VZr3S2Se6 (Pm)

This crystal was modelled from HfZr3S2Se6 (Pm; itself made from ZrSe2 by substitution) by replacing Hf by V.

How was it computed?
PBE+D3(BJ): plane-wave DFT (VASP), gave the structure

Computing times, on virtual CPUs of a shared server
Method | k-points | One run
PBE+D3(BJ) (VASP) | 5×9×3 | 3.9 min on 12 CPUs
One run is the wall time to compute the 12-atom cell from scratch, at fixed geometry with those k-points, plus any analysis of its bands, orbitals and charges, which differs between methods.

The density of states is a broadened average over interpolated bands, and can be 20% or more from the value at the Fermi level itself. The formation energy's elemental references include the S8 molecule. The spins were started parallel, and another order may lie lower.

What does the calculation predict?
Formation energy (eV/atom): PBE+D3(BJ) gives −1.204
Spin moment per atom (μB): PBE+D3(BJ) gives 0.09
Volume per atom (Å³): PBE+D3(BJ) gives 22.41
Density of states within 0.4 eV of E_F (states/eV per atom): PBE+D3(BJ) gives 0.36

It has no band gap in PBE+D3(BJ), and the states at the Fermi level are mainly V d and Se p.

Where are the atoms?
data_VZr3S2Se6
_symmetry_space_group_name_H-M 'Pm'
_symmetry_Int_Tables_number 6
_cell_length_a 6.27
_cell_length_b 3.62
_cell_length_c 11.848
_cell_angle_alpha 90
_cell_angle_beta 90.57
_cell_angle_gamma 90
loop_
_atom_site_label
_atom_site_fract_x
_atom_site_fract_y
_atom_site_fract_z
S1 0.8357 0.5 0.1257
S2 0.3555 0 0.6149
Se1 0.8186 0.5 0.6366
Se2 0.6619 0 0.8619
Se3 0.6503 0 0.3749
Se4 0.1653 0.5 0.8623
Se5 0.3352 0 0.1411
Se6 0.1748 0.5 0.3676
Zr1 0.997 0 0.0031
Zr2 0.0072 0 0.5051
Zr3 0.5022 0.5 0.0025
V1 0.4963 0.5 0.5043